Relaxed structures: LaCu2Zn2

Biaxial strain was applied to LaCu2Zn2 in the (110) plane. Positive strain is tensile. Indices refer to the conventional cell of the ordered crystal (I4/mmm). The atoms and the rest of the lattice relaxed, so that the only stress is the imposed one.

LaCu2Zn2 (I4/mmm), relaxed in AM05 (VASP):
{"group": "I4/mmm", "cell": {"a": 4.071, "c": 10.666}, "sites": [["Cu", "4e", 0, 0, 0.3856], ["La", "2a", 0, 0, 0], ["Zn", "4d", 0, 0.5, 0.25]]}

LaCu2Zn2 (I4/mmm), relaxed in BEEF-vdW (VASP):
{"group": "I4/mmm", "cell": {"a": 4.162, "c": 11.036}, "sites": [["Cu", "4e", 0, 0, 0.3869], ["La", "2a", 0, 0, 0], ["Zn", "4d", 0, 0.5, 0.25]]}

LaCu2Zn2 (I4/mmm), +1% biaxial strain in the (110) plane, relaxed in r2SCAN (our DFT code):
{"group": "Fmmm", "cell": {"a": 5.725, "b": 5.882, "c": 10.781}, "sites": [["Cu", "8i", 0, 0, 0.3844], ["La", "4a", 0, 0, 0], ["Zn", "8f", 0.25, 0.25, 0.25]]}

LaCu2Zn2 (I4/mmm), +1% biaxial strain in the (110) plane, relaxed in PBEsol (our DFT code):
{"group": "Fmmm", "cell": {"a": 5.656, "b": 5.806, "c": 10.746}, "sites": [["Cu", "8i", 0, 0, 0.386], ["La", "4a", 0, 0, 0], ["Zn", "8f", 0.25, 0.25, 0.25]]}

LaCu2Zn2 (I4/mmm), +1% biaxial strain in the (110) plane, relaxed in AM05 (VASP):
{"group": "Fmmm", "cell": {"a": 5.665, "b": 5.814, "c": 10.772}, "sites": [["Cu", "8i", 0, 0, 0.3862], ["La", "4a", 0, 0, 0], ["Zn", "8f", 0.25, 0.25, 0.25]]}

LaCu2Zn2 (I4/mmm), +1% biaxial strain in the (110) plane, relaxed in BEEF-vdW (VASP):
{"group": "Fmmm", "cell": {"a": 5.802, "b": 5.946, "c": 11.145}, "sites": [["Cu", "8i", 0, 0, 0.3873], ["La", "4a", 0, 0, 0], ["Zn", "8f", 0.25, 0.25, 0.25]]}

LaCu2Zn2 (I4/mmm), +1% biaxial strain in the (110) plane, relaxed in r2SCAN+D3(BJ) (our DFT code):
{"group": "Fmmm", "cell": {"a": 5.678, "b": 5.831, "c": 10.721}, "sites": [["Cu", "8i", 0, 0, 0.3847], ["La", "4a", 0, 0, 0], ["Zn", "8f", 0.25, 0.25, 0.25]]}

LaCu2Zn2 (I4/mmm), +1% biaxial strain in the (110) plane, relaxed in HSE06 (our DFT code):
{"group": "Fmmm", "cell": {"a": 5.712, "b": 5.87, "c": 11.247}, "sites": [["Cu", "8i", 0, 0, 0.3868], ["La", "4a", 0, 0, 0], ["Zn", "8f", 0.25, 0.25, 0.25]]}

LaCu2Zn2 (I4/mmm), +2% biaxial strain in the (110) plane, relaxed in r2SCAN (our DFT code):
{"group": "Fmmm", "cell": {"a": 5.623, "b": 5.94, "c": 10.888}, "sites": [["Cu", "8i", 0, 0, 0.3847], ["La", "4a", 0, 0, 0], ["Zn", "8f", 0.25, 0.25, 0.25]]}

LaCu2Zn2 (I4/mmm), +2% biaxial strain in the (110) plane, relaxed in PBEsol (our DFT code):
{"group": "Fmmm", "cell": {"a": 5.563, "b": 5.863, "c": 10.852}, "sites": [["Cu", "8i", 0, 0, 0.3863], ["La", "4a", 0, 0, 0], ["Zn", "8f", 0.25, 0.25, 0.25]]}

LaCu2Zn2 (I4/mmm), +2% biaxial strain in the (110) plane, relaxed in AM05 (VASP):
{"group": "Fmmm", "cell": {"a": 5.574, "b": 5.872, "c": 10.879}, "sites": [["Cu", "8i", 0, 0, 0.3866], ["La", "4a", 0, 0, 0], ["Zn", "8f", 0.25, 0.25, 0.25]]}

LaCu2Zn2 (I4/mmm), +2% biaxial strain in the (110) plane, relaxed in BEEF-vdW (VASP):
{"group": "Fmmm", "cell": {"a": 5.719, "b": 6.004, "c": 11.256}, "sites": [["Cu", "8i", 0, 0, 0.3876], ["La", "4a", 0, 0, 0], ["Zn", "8f", 0.25, 0.25, 0.25]]}

LaCu2Zn2 (I4/mmm), +2% biaxial strain in the (110) plane, relaxed in r2SCAN+D3(BJ) (our DFT code):
{"group": "Fmmm", "cell": {"a": 5.58, "b": 5.889, "c": 10.827}, "sites": [["Cu", "8i", 0, 0, 0.385], ["La", "4a", 0, 0, 0], ["Zn", "8f", 0.25, 0.25, 0.25]]}

LaCu2Zn2 (I4/mmm), +2% biaxial strain in the (110) plane, relaxed in HSE06 (our DFT code):
{"group": "Fmmm", "cell": {"a": 5.649, "b": 5.928, "c": 11.358}, "sites": [["Cu", "8i", 0, 0, 0.3869], ["La", "4a", 0, 0, 0], ["Zn", "8f", 0.25, 0.25, 0.25]]}

LaCu2Zn2 (I4/mmm), +3% biaxial strain in the (110) plane, relaxed in r2SCAN (our DFT code):
{"group": "Fmmm", "cell": {"a": 5.547, "b": 5.998, "c": 10.994}, "sites": [["Cu", "8i", 0, 0, 0.3849], ["La", "4a", 0, 0, 0], ["Zn", "8f", 0.25, 0.25, 0.25]]}

LaCu2Zn2 (I4/mmm), +3% biaxial strain in the (110) plane, relaxed in PBEsol (our DFT code):
{"group": "Fmmm", "cell": {"a": 5.489, "b": 5.921, "c": 10.958}, "sites": [["Cu", "8i", 0, 0, 0.3865], ["La", "4a", 0, 0, 0], ["Zn", "8f", 0.25, 0.25, 0.25]]}

LaCu2Zn2 (I4/mmm), +3% biaxial strain in the (110) plane, relaxed in AM05 (VASP):
{"group": "Fmmm", "cell": {"a": 5.499, "b": 5.929, "c": 10.986}, "sites": [["Cu", "8i", 0, 0, 0.3868], ["La", "4a", 0, 0, 0], ["Zn", "8f", 0.25, 0.25, 0.25]]}

LaCu2Zn2 (I4/mmm), +3% biaxial strain in the (110) plane, relaxed in BEEF-vdW (VASP):
{"group": "Fmmm", "cell": {"a": 5.651, "b": 6.063, "c": 11.366}, "sites": [["Cu", "8i", 0, 0, 0.3878], ["La", "4a", 0, 0, 0], ["Zn", "8f", 0.25, 0.25, 0.25]]}

LaCu2Zn2 (I4/mmm), +3% biaxial strain in the (110) plane, relaxed in r2SCAN+D3(BJ) (our DFT code):
{"group": "Fmmm", "cell": {"a": 5.501, "b": 5.947, "c": 10.933}, "sites": [["Cu", "8i", 0, 0, 0.3852], ["La", "4a", 0, 0, 0], ["Zn", "8f", 0.25, 0.25, 0.25]]}

LaCu2Zn2 (I4/mmm), +3% biaxial strain in the (110) plane, relaxed in HSE06 (our DFT code):
{"group": "Fmmm", "cell": {"a": 5.591, "b": 5.986, "c": 11.47}, "sites": [["Cu", "8i", 0, 0, 0.3868], ["La", "4a", 0, 0, 0], ["Zn", "8f", 0.25, 0.25, 0.25]]}

LaCu2Zn2 (I4/mmm), +3% biaxial strain in the (110) plane, other dimensions held, relaxed in r2SCAN (our DFT code):
{"group": "Fmmm", "cell": {"a": 5.824, "b": 5.998, "c": 10.994}, "sites": [["Cu", "8i", 0, 0, 0.3839], ["La", "4a", 0, 0, 0], ["Zn", "8f", 0.25, 0.25, 0.25]]}

LaCu2Zn2 (I4/mmm), +3% biaxial strain in the (110) plane, other dimensions held, relaxed in PBEsol (our DFT code):
{"group": "Fmmm", "cell": {"a": 5.749, "b": 5.921, "c": 10.958}, "sites": [["Cu", "8i", 0, 0, 0.3857], ["La", "4a", 0, 0, 0], ["Zn", "8f", 0.25, 0.25, 0.25]]}

LaCu2Zn2 (I4/mmm), +3% biaxial strain in the (110) plane, other dimensions held, relaxed in AM05 (VASP):
{"group": "Fmmm", "cell": {"a": 5.757, "b": 5.929, "c": 10.986}, "sites": [["Cu", "8i", 0, 0, 0.386], ["La", "4a", 0, 0, 0], ["Zn", "8f", 0.25, 0.25, 0.25]]}

LaCu2Zn2 (I4/mmm), +3% biaxial strain in the (110) plane, other dimensions held, relaxed in BEEF-vdW (VASP):
{"group": "Fmmm", "cell": {"a": 5.887, "b": 6.063, "c": 11.366}, "sites": [["Cu", "8i", 0, 0, 0.3874], ["La", "4a", 0, 0, 0], ["Zn", "8f", 0.25, 0.25, 0.25]]}

LaCu2Zn2 (I4/mmm), +3% biaxial strain in the (110) plane, other dimensions held, relaxed in r2SCAN+D3(BJ) (our DFT code):
{"group": "Fmmm", "cell": {"a": 5.773, "b": 5.947, "c": 10.933}, "sites": [["Cu", "8i", 0, 0, 0.3843], ["La", "4a", 0, 0, 0], ["Zn", "8f", 0.25, 0.25, 0.25]]}

LaCu2Zn2 (I4/mmm), +3% biaxial strain in the (110) plane, other dimensions held, relaxed in HSE06 (our DFT code):
{"group": "Fmmm", "cell": {"a": 5.812, "b": 5.986, "c": 11.47}, "sites": [["Cu", "8i", 0, 0, 0.3865], ["La", "4a", 0, 0, 0], ["Zn", "8f", 0.25, 0.25, 0.25]]}
